Relaxed structures: AuPS2

In AuPS2, a fraction x of the S atoms was replaced by Se. Every composition used one cell of 8 atoms with 4 of these sites, and the atoms and the lattice relaxed.

AuPS2 (Pm), relaxed in optB88-vdW (CP2K):
{"group": "Pm", "cell": {"a": 5.34, "b": 3.264, "c": 5.595, "beta": 111.94}, "sites": [["Au", "1a", 0.9947, 0, 0.0015], ["P", "1a", 0.1296, 0, 0.6562], ["S", "1a", 0.8026, 0, 0.3219], ["S", "1b", 0.4075, 0.5, 0.6595]]}

Au2P2SeS3 (Cm), relaxed in rVV10 (our DFT code):
{"group": "Cm", "cell": {"a": 10.665, "b": 6.607, "c": 6.186, "beta": 121.15}, "sites": [["Au", "2a", 0.4987, 0.5, 0.9935], ["Au", "2a", 0.4994, 0, 0.0096], ["P", "2a", 0.235, 0, 0.3352], ["P", "2a", 0.239, 0.5, 0.3442], ["S", "2a", 0.2453, 0.5, 0.678], ["S", "4b", 0.3734, 0.2488, 0.3365], ["Se", "2a", 0.2311, 0, 0.6882]]}

Au2P2SeS3 (Cm), relaxed in optB88-vdW (CP2K):
{"group": "Cm", "cell": {"a": 10.713, "b": 6.587, "c": 6.175, "beta": 121.44}, "sites": [["Au", "2a", 0.4985, 0.5, 0.9928], ["Au", "2a", 0.4997, 0, 0.0091], ["P", "2a", 0.2348, 0, 0.3352], ["P", "2a", 0.2388, 0.5, 0.3443], ["S", "2a", 0.2453, 0.5, 0.6783], ["S", "4b", 0.3732, 0.2488, 0.3364], ["Se", "2a", 0.2316, 0, 0.6893]]}

AuPSeS (P1), relaxed in rVV10 (our DFT code):
8
Lattice="-3.7004 -0.0282 5.0259 1.9817 -3.3747 5.0284 2.0247 3.393 5.0229" pbc="T T T"
Se -0.234 0.013 3.906
P -1.53 -0.051 5.691
S -0.992 -1.713 7.027
Se -0.893 1.655 7.201
S 1.79 0.012 9.109
Au -1.665 -0.012 9.981
Au 3.973 0.026 10.049
P 0.529 0.027 10.706

AuPSeS (P1), relaxed in optB88-vdW (CP2K):
8
Lattice="-3.6697 -0.0587 5.0398 1.9762 -3.368 5.0708 2.0563 3.3879 5.0517" pbc="T T T"
Se -0.208 0.004 3.931
P -1.504 -0.073 5.716
S -0.97 -1.741 7.057
Se -0.876 1.621 7.236
S 1.828 0.002 9.169
Au -1.619 -0.018 10.033
Au 3.998 0.025 10.123
P 0.569 0.011 10.763

Au2P2Se3S (Cm), relaxed in rVV10 (our DFT code):
{"group": "Cm", "cell": {"a": 10.77, "b": 6.845, "c": 6.252, "beta": 120.77}, "sites": [["Au", "4b", 0.2499, 0.2476, 0.0048], ["P", "4b", 0.4857, 0.244, 0.3343], ["S", "2a", 0.118, 0.5, 0.3355], ["Se", "2a", 0.1344, 0, 0.3294], ["Se", "4b", 0.4858, 0.2511, 0.6894]]}

Au2P2Se3S (Cm), relaxed in optB88-vdW (CP2K):
{"group": "Cm", "cell": {"a": 10.848, "b": 6.835, "c": 6.258, "beta": 121.13}, "sites": [["Au", "4b", 0.2501, 0.2438, 0.0052], ["P", "4b", 0.4855, 0.2432, 0.3346], ["S", "2a", 0.1181, 0.5, 0.3373], ["Se", "2a", 0.1322, 0, 0.3244], ["Se", "4b", 0.4868, 0.2515, 0.6903]]}

AuPSe2 (Pm), relaxed in rVV10 (our DFT code):
{"group": "Pm", "cell": {"a": 5.42, "b": 3.508, "c": 5.8, "beta": 111.93}, "sites": [["Au", "1a", 0.991, 0, 0.9943], ["P", "1a", 0.1336, 0, 0.6654], ["Se", "1a", 0.7821, 0, 0.312], ["Se", "1b", 0.4277, 0.5, 0.6674]]}

AuPSe2 (Pm), relaxed in optB88-vdW (CP2K):
{"group": "Pm", "cell": {"a": 5.466, "b": 3.506, "c": 5.789, "beta": 112.09}, "sites": [["Au", "1a", 0.991, 0, 0.9934], ["P", "1a", 0.1327, 0, 0.6651], ["Se", "1a", 0.7836, 0, 0.3104], ["Se", "1b", 0.427, 0.5, 0.6702]]}
